Relaxed structures: TiNbAlC

Films of TiNbAlC with (11-20) faces were cut to different thicknesses. Each has the bulk's composition, and bare surfaces. The in-plane lattice was held at the bulk's, and all atoms relaxed.

The (11-20) surface of TiNbAlC (P-6m2), 4.6 Å film, relaxed in PBEsol:
24
Lattice="13.7985 0 0 0 5.2857 0 0 0 16.0517" pbc="T T F"
C 3.529 2.62 6.544
C 10.27 2.62 6.544
Nb 2.314 0.996 6.616
Nb 11.484 0.996 6.616
Ti 4.569 4.333 6.565
Ti 9.23 4.333 6.565
Al 0 4.554 6.646
Al 6.899 0.676 6.651
C 3.532 0.005 8.026
C 10.267 0.005 8.026
Ti 4.689 1.743 8.026
Ti 9.11 1.743 8.026
Al 0 1.866 8.026
Nb 2.28 3.524 8.026
Al 6.899 3.477 8.026
Nb 11.518 3.524 8.026
Al 6.899 0.676 9.4
Nb 2.314 0.996 9.435
Nb 11.484 0.996 9.435
Al 0 4.554 9.405
C 3.529 2.62 9.508
C 10.27 2.62 9.508
Ti 4.569 4.333 9.486
Ti 9.23 4.333 9.486

The (11-20) surface of TiNbAlC (P-6m2), 6.1 Å film, relaxed in PBEsol:
32
Lattice="13.7985 0 0 0 5.2857 0 0 0 17.5776" pbc="T T F"
Nb 2.312 1.008 6.545
Nb 11.487 1.008 6.545
Ti 4.561 4.335 6.526
Ti 9.238 4.335 6.526
C 3.53 2.624 6.555
C 10.269 2.624 6.555
Al 0 4.605 6.811
Al 6.899 0.621 6.912
Al 0 1.844 7.88
Al 6.899 3.394 7.882
C 3.492 0.015 7.979
C 10.307 0.015 7.979
Nb 2.268 3.529 8.033
Nb 11.531 3.529 8.033
Ti 4.641 1.757 8.077
Ti 9.158 1.757 8.077
Nb 2.268 0.886 9.544
Nb 11.531 0.886 9.544
Ti 4.641 4.399 9.501
Ti 9.158 4.399 9.501
C 3.492 2.658 9.599
C 10.307 2.658 9.599
Al 6.899 0.751 9.695
Al 0 4.487 9.698
Al 6.899 3.264 10.666
Al 0 1.962 10.767
Nb 2.312 3.651 11.032
Nb 11.487 3.651 11.032
C 3.53 5.267 11.023
C 10.269 5.267 11.023
Ti 4.561 1.692 11.052
Ti 9.238 1.692 11.052

The (11-20) surface of TiNbAlC (P-6m2), 7.6 Å film, relaxed in PBEsol:
40
Lattice="13.7985 0 0 0 5.2857 0 0 0 19.1034" pbc="T T F"
Nb 2.291 0.98 6.548
Nb 11.507 0.98 6.548
C 3.506 2.626 6.525
C 10.293 2.626 6.525
Ti 4.574 4.334 6.561
Ti 9.224 4.334 6.561
Al 0 4.565 6.686
Al 6.899 0.688 6.852
Al 0 1.803 7.935
C 3.485 0.016 7.994
C 10.313 0.016 7.994
Ti 4.626 1.754 8.005
Ti 9.173 1.754 8.005
Al 6.899 3.439 8.021
Nb 2.252 3.53 7.973
Nb 11.547 3.53 7.973
Nb 2.249 0.891 9.552
Al 6.899 0.91 9.552
Nb 11.549 0.891 9.552
C 3.488 2.657 9.552
C 10.31 2.657 9.552
Al 0 4.342 9.552
Ti 4.6 4.422 9.552
Ti 9.199 4.422 9.552
C 3.485 0.016 11.109
C 10.313 0.016 11.109
Ti 4.626 1.754 11.098
Ti 9.173 1.754 11.098
Al 6.899 3.439 11.082
Nb 2.252 3.53 11.131
Nb 11.547 3.53 11.131
Al 0 1.803 11.168
Al 6.899 0.688 12.251
Al 0 4.565 12.417
Ti 4.574 4.334 12.543
Ti 9.224 4.334 12.543
Nb 2.291 0.98 12.555
Nb 11.507 0.98 12.555
C 3.506 2.626 12.579
C 10.293 2.626 12.579
